Relaxed structures: TaPtSe3Te

Biaxial strain was applied to TaPtSe3Te in the (100) plane. Positive strain is tensile. Indices refer to the conventional cell of the ordered crystal (Cm). The atoms and the rest of the lattice relaxed, so that the only stress is the imposed one.

TaPtSe3Te (Cm), relaxed in rev-vdW-DF2 (VASP):
{"group": "Cm", "cell": {"a": 13.965, "b": 3.647, "c": 6.14, "beta": 115.86}, "sites": [["Pt", "2a", 0.0017, 0.5, 0.46], ["Se", "2a", 0.139, 0, 0.4603], ["Se", "2a", 0.3537, 0, 0.0173], ["Se", "2a", 0.3966, 0.5, 0.5611], ["Ta", "2a", 0.4891, 0.5, 0.0519], ["Te", "2a", 0.1198, 0.5, 0.9494]]}

TaPtSe3Te (Cm), -2% biaxial strain in the (100) plane, relaxed in r2SCAN+D3(BJ) (VASP):
{"group": "Cm", "cell": {"a": 14.195, "b": 3.569, "c": 6.034, "beta": 114.98}, "sites": [["Pt", "2a", 0.0015, 0.5, 0.5412], ["Se", "2a", 0.1352, 0, 0.8115], ["Se", "2a", 0.357, 0, 0.695], ["Se", "2a", 0.3975, 0.5, 0.2348], ["Ta", "2a", 0.4896, 0.5, 0.9289], ["Te", "2a", 0.1193, 0.5, 0.2887]]}

TaPtSe3Te (Cm), -2% biaxial strain in the (100) plane, relaxed in rev-vdW-DF2 (VASP):
{"group": "Cm", "cell": {"a": 14.181, "b": 3.574, "c": 6.018, "beta": 114.8}, "sites": [["Pt", "2a", 0.0015, 0.5, 0.4587], ["Se", "2a", 0.1386, 0, 0.4595], ["Se", "2a", 0.3544, 0, 0.0172], ["Se", "2a", 0.396, 0.5, 0.5614], ["Ta", "2a", 0.4892, 0.5, 0.0531], ["Te", "2a", 0.1203, 0.5, 0.9501]]}

TaPtSe3Te (Cm), -1% biaxial strain in the (100) plane, relaxed in r2SCAN+D3(BJ) (VASP):
{"group": "Cm", "cell": {"a": 14.089, "b": 3.605, "c": 6.095, "beta": 115.37}, "sites": [["Pt", "2a", 0.0016, 0.5, 0.5403], ["Se", "2a", 0.135, 0, 0.8109], ["Se", "2a", 0.3569, 0, 0.6946], ["Se", "2a", 0.3979, 0.5, 0.2357], ["Ta", "2a", 0.4895, 0.5, 0.9299], ["Te", "2a", 0.1191, 0.5, 0.2886]]}

TaPtSe3Te (Cm), -1% biaxial strain in the (100) plane, relaxed in rev-vdW-DF2 (VASP):
{"group": "Cm", "cell": {"a": 14.069, "b": 3.61, "c": 6.079, "beta": 115.31}, "sites": [["Pt", "2a", 0.0016, 0.5, 0.4592], ["Se", "2a", 0.1388, 0, 0.4599], ["Se", "2a", 0.354, 0, 0.0174], ["Se", "2a", 0.3964, 0.5, 0.5613], ["Ta", "2a", 0.4892, 0.5, 0.0526], ["Te", "2a", 0.12, 0.5, 0.9496]]}

TaPtSe3Te (Cm), +1% biaxial strain in the (100) plane, relaxed in r2SCAN+D3(BJ) (VASP):
{"group": "Cm", "cell": {"a": 13.905, "b": 3.678, "c": 6.218, "beta": 116.21}, "sites": [["Pt", "2a", 0.0019, 0.5, 0.538], ["Se", "2a", 0.1341, 0, 0.8098], ["Se", "2a", 0.3572, 0, 0.6939], ["Se", "2a", 0.3987, 0.5, 0.2371], ["Ta", "2a", 0.4894, 0.5, 0.9324], ["Te", "2a", 0.1188, 0.5, 0.2888]]}

TaPtSe3Te (Cm), +1% biaxial strain in the (100) plane, relaxed in rev-vdW-DF2 (VASP):
{"group": "Cm", "cell": {"a": 13.867, "b": 3.683, "c": 6.202, "beta": 116.42}, "sites": [["Pt", "2a", 0.4981, 0, 0.5389], ["Se", "2a", 0.1032, 0, 0.4392], ["Se", "2a", 0.1464, 0.5, 0.9828], ["Se", "2a", 0.361, 0.5, 0.5395], ["Ta", "2a", 0.011, 0, 0.9492], ["Te", "2a", 0.3802, 0, 0.0505]]}

TaPtSe3Te (Cm), +2% biaxial strain in the (100) plane, relaxed in r2SCAN+D3(BJ) (VASP):
{"group": "Cm", "cell": {"a": 13.812, "b": 3.714, "c": 6.28, "beta": 116.58}, "sites": [["Pt", "2a", 0.0021, 0.5, 0.5365], ["Se", "2a", 0.1335, 0, 0.8088], ["Se", "2a", 0.3574, 0, 0.6941], ["Se", "2a", 0.3989, 0.5, 0.2379], ["Ta", "2a", 0.4892, 0.5, 0.934], ["Te", "2a", 0.1188, 0.5, 0.2887]]}

TaPtSe3Te (Cm), +2% biaxial strain in the (100) plane, relaxed in rev-vdW-DF2 (VASP):
{"group": "Cm", "cell": {"a": 13.77, "b": 3.72, "c": 6.263, "beta": 117.0}, "sites": [["Pt", "2a", 0.498, 0, 0.5377], ["Se", "2a", 0.1031, 0, 0.4396], ["Se", "2a", 0.1466, 0.5, 0.9829], ["Se", "2a", 0.361, 0.5, 0.5392], ["Ta", "2a", 0.0111, 0, 0.9503], ["Te", "2a", 0.3802, 0, 0.0503]]}

TaPtSe3Te (Cm), +2% biaxial strain in the (100) plane, other dimensions held, relaxed in r2SCAN+D3(BJ) (VASP):
{"group": "Cm", "cell": {"a": 14.055, "b": 3.714, "c": 6.28, "beta": 116.29}, "sites": [["Pt", "2a", 0.0021, 0.5, 0.5363], ["Se", "2a", 0.1307, 0, 0.8063], ["Se", "2a", 0.3597, 0, 0.696], ["Se", "2a", 0.401, 0.5, 0.2394], ["Ta", "2a", 0.4894, 0.5, 0.9343], ["Te", "2a", 0.1171, 0.5, 0.2878]]}

TaPtSe3Te (Cm), +2% biaxial strain in the (100) plane, other dimensions held, relaxed in rev-vdW-DF2 (VASP):
{"group": "Cm", "cell": {"a": 14.018, "b": 3.72, "c": 6.263, "beta": 116.31}, "sites": [["Pt", "2a", 0.4982, 0, 0.5377], ["Se", "2a", 0.1005, 0, 0.4366], ["Se", "2a", 0.1438, 0.5, 0.9802], ["Se", "2a", 0.3645, 0.5, 0.5426], ["Ta", "2a", 0.0108, 0, 0.95], ["Te", "2a", 0.3822, 0, 0.0529]]}
